Relaxed structures: SnO

Sheets with different numbers of (010) layers were taken from layered SnO, stacked as in the bulk. Each sheet stands free in vacuum, and its atoms and in-plane lattice relaxed.

SnO (Pmn21), relaxed in PBE+D3 (SIESTA) (doubtful: it relaxed to a cell whose proportions differ from the given one's by over 8%):
{"group": "Pmn2_1", "cell": {"a": 3.426, "b": 5.963, "c": 3.688}, "sites": [["O", "2a", 0, 0.8747, 0.6991], ["Sn", "2a", 0, 0.2303, 0.5509]]}

A sheet of SnO (Pmn21), 1 layer, relaxed in PBE+D3 (SIESTA):
4
Lattice="3.4449 0 0 0 3.6981 0 0 0 15.6915" pbc="T T F"
Sn 0 2.035 6.476
O 1.722 0.738 7.1
O 0 2.587 8.592
Sn 1.722 0.186 9.215

A sheet of SnO (Pmn21), 2 layers, relaxed in PBE+D3(BJ) (ABINIT):
8
Lattice="3.374 0 0 0 3.8813 0 0 0 21.4078" pbc="T T F"
Sn 0 2.057 6.486
O 1.687 0.855 7.143
O 0 2.799 8.501
Sn 1.687 0.112 9.165
Sn 0 2.052 12.243
O 1.687 0.858 12.906
O 0 2.796 14.265
Sn 1.687 0.116 14.922

A sheet of SnO (Pmn21), 2 layers, relaxed in PBE+D3 (SIESTA):
8
Lattice="3.4354 0 0 0 3.6895 0 0 0 21.4078" pbc="T T F"
Sn 0 2.035 6.339
O 1.718 0.734 6.963
O 0 2.58 8.456
Sn 1.718 0.185 9.083
Sn 0 2.03 12.325
O 1.718 0.736 12.951
O 0 2.579 14.445
Sn 1.718 0.19 15.069

A sheet of SnO (Pmn21), 3 layers, relaxed in PBE+D3(BJ) (ABINIT):
12
Lattice="3.369 0 0 0 3.8782 0 0 0 27.124" pbc="T T F"
Sn 0 2.055 6.481
O 1.684 0.851 7.138
O 0 2.793 8.498
Sn 1.684 0.112 9.161
Sn 0 2.054 12.22
O 1.684 0.86 12.885
O 0 2.8 14.239
Sn 1.684 0.115 14.904
Sn 0 2.051 17.963
O 1.684 0.854 18.626
O 0 2.79 19.986
Sn 1.684 0.116 20.643

A sheet of SnO (Pmn21), 3 layers, relaxed in PBE+D3 (SIESTA):
12
Lattice="3.4327 0 0 0 3.6785 0 0 0 27.124" pbc="T T F"
Sn 0 2.03 6.206
O 1.716 0.726 6.829
O 0 2.566 8.326
Sn 1.716 0.187 8.952
Sn 0 2.032 12.188
O 1.716 0.736 12.814
O 0 2.575 14.31
Sn 1.716 0.192 14.936
Sn 0 2.026 18.172
O 1.716 0.727 18.798
O 0 2.565 20.295
Sn 1.716 0.191 20.918
